Relaxed structures: InAlP2

A uniaxial stress strained InAlP2 along [0001]. Positive strain is tensile. The atoms and the rest of the lattice relaxed, so that the only stress is the imposed one.

InAlP2 (P3m1), -0.75% uniaxial strain along [0001], relaxed in r2SCAN (VASP):
{"group": "P3m1", "cell": {"a": 4.014, "c": 6.56}, "sites": [["Al", "1a", 0, 0, 0.9988], ["In", "1b", "1/3", "2/3", 0.5023], ["P", "1a", 0, 0, 0.358], ["P", "1b", "1/3", "2/3", 0.891]]}

InAlP2 (P3m1), -0.75% uniaxial strain along [0001], relaxed in PBEsol (Quantum ESPRESSO):
{"group": "P3m1", "cell": {"a": 4.006, "c": 6.538}, "sites": [["Al", "1a", 0, 0, 0.998], ["In", "1b", "1/3", "2/3", 0.5025], ["P", "1a", 0, 0, 0.3586], ["P", "1b", "1/3", "2/3", 0.8909]]}

InAlP2 (P3m1), -0.75% uniaxial strain along [0001], relaxed in LDA (GPAW):
{"group": "P3m1", "cell": {"a": 3.974, "c": 6.483}, "sites": [["Al", "1a", 0, 0, 0.9979], ["In", "1b", "1/3", "2/3", 0.5025], ["P", "1a", 0, 0, 0.3594], ["P", "1b", "1/3", "2/3", 0.8902]]}

InAlP2 (P3m1), -1.5% uniaxial strain along [0001], relaxed in r2SCAN (VASP):
{"group": "P3m1", "cell": {"a": 4.02, "c": 6.51}, "sites": [["Al", "1a", 0, 0, 0.998], ["In", "1b", "1/3", "2/3", 0.5016], ["P", "1a", 0, 0, 0.3587], ["P", "1b", "1/3", "2/3", 0.8917]]}

InAlP2 (P3m1), -1.5% uniaxial strain along [0001], relaxed in PBEsol (Quantum ESPRESSO):
{"group": "P3m1", "cell": {"a": 4.013, "c": 6.488}, "sites": [["Al", "1a", 0, 0, 0.9971], ["In", "1b", "1/3", "2/3", 0.5017], ["P", "1a", 0, 0, 0.3593], ["P", "1b", "1/3", "2/3", 0.8918]]}

InAlP2 (P3m1), -1.5% uniaxial strain along [0001], relaxed in LDA (GPAW):
{"group": "P3m1", "cell": {"a": 3.981, "c": 6.434}, "sites": [["Al", "1a", 0, 0, 0.9971], ["In", "1b", "1/3", "2/3", 0.5017], ["P", "1a", 0, 0, 0.3601], ["P", "1b", "1/3", "2/3", 0.8911]]}

InAlP2 (P3m1), -2.25% uniaxial strain along [0001], relaxed in r2SCAN (VASP):
{"group": "P3m1", "cell": {"a": 4.027, "c": 6.46}, "sites": [["Al", "1a", 0, 0, 0.9971], ["In", "1b", "1/3", "2/3", 0.5008], ["P", "1a", 0, 0, 0.3594], ["P", "1b", "1/3", "2/3", 0.8926]]}

InAlP2 (P3m1), -2.25% uniaxial strain along [0001], relaxed in PBEsol (Quantum ESPRESSO):
{"group": "P3m1", "cell": {"a": 4.02, "c": 6.439}, "sites": [["Al", "1a", 0, 0, 0.9962], ["In", "1b", "1/3", "2/3", 0.5009], ["P", "1a", 0, 0, 0.3601], ["P", "1b", "1/3", "2/3", 0.8928]]}

InAlP2 (P3m1), -2.25% uniaxial strain along [0001], relaxed in LDA (GPAW):
{"group": "P3m1", "cell": {"a": 3.988, "c": 6.385}, "sites": [["Al", "1a", 0, 0, 0.9961], ["In", "1b", "1/3", "2/3", 0.5009], ["P", "1a", 0, 0, 0.3608], ["P", "1b", "1/3", "2/3", 0.8921]]}

InAlP2 (P3m1), -2.25% uniaxial strain along [0001], other dimensions held, relaxed in r2SCAN (VASP):
{"group": "P3m1", "cell": {"a": 4.008, "c": 6.46}, "sites": [["Al", "1a", 0, 0, 0.9973], ["In", "1b", "1/3", "2/3", 0.5015], ["P", "1a", 0, 0, 0.3589], ["P", "1b", "1/3", "2/3", 0.8923]]}

InAlP2 (P3m1), -2.25% uniaxial strain along [0001], other dimensions held, relaxed in PBEsol (Quantum ESPRESSO):
{"group": "P3m1", "cell": {"a": 3.999, "c": 6.439}, "sites": [["Al", "1a", 0, 0, 0.9964], ["In", "1b", "1/3", "2/3", 0.5016], ["P", "1a", 0, 0, 0.3595], ["P", "1b", "1/3", "2/3", 0.8925]]}

InAlP2 (P3m1), -2.25% uniaxial strain along [0001], other dimensions held, relaxed in LDA (GPAW):
{"group": "P3m1", "cell": {"a": 3.967, "c": 6.385}, "sites": [["Al", "1a", 0, 0, 0.9963], ["In", "1b", "1/3", "2/3", 0.5016], ["P", "1a", 0, 0, 0.3603], ["P", "1b", "1/3", "2/3", 0.8918]]}
